Relaxed structures: CoAuZn2

Films of CoAuZn2 with (110) faces were cut to different thicknesses. Each has the bulk's composition, and bare surfaces. The in-plane lattice was held at the bulk's, and all atoms relaxed.

CoAuZn2 (P4/mmm), spin-polarized, relaxed in PBE (VASP):
{"group": "P4/mmm", "cell": {"a": 3.096, "c": 5.825}, "sites": [["Au", "1b", 0, 0, 0.5], ["Co", "1a", 0, 0, 0], ["Zn", "2h", 0.5, 0.5, 0.2198]]}

The (110) surface of CoAuZn2 (P4/mmm), 4.4 Å film, spin-polarized, relaxed in PBE (VASP):
8
Lattice="5.8249 0 0 0 4.3779 0 0 0 15.1886" pbc="T T F"
Au 2.912 2.189 6.222
Zn 1.452 0 6.342
Zn 4.373 0 6.342
Co 0 2.189 6.867
Co 0 0 8.321
Zn 1.452 2.189 8.847
Zn 4.373 2.189 8.847
Au 2.912 0 8.967

The (110) surface of CoAuZn2 (P4/mmm), 6.6 Å film, spin-polarized, relaxed in PBE (VASP):
12
Lattice="5.8249 0 0 0 4.3779 0 0 0 17.3772" pbc="T T F"
Zn 1.318 0 6.419
Zn 4.507 0 6.419
Au 2.912 2.189 6.394
Co 0 2.189 6.629
Co 0 0 8.689
Au 2.912 0 8.689
Zn 1.344 2.189 8.689
Zn 4.481 2.189 8.689
Co 0 2.189 10.748
Zn 1.318 0 10.958
Zn 4.507 0 10.958
Au 2.912 2.189 10.983
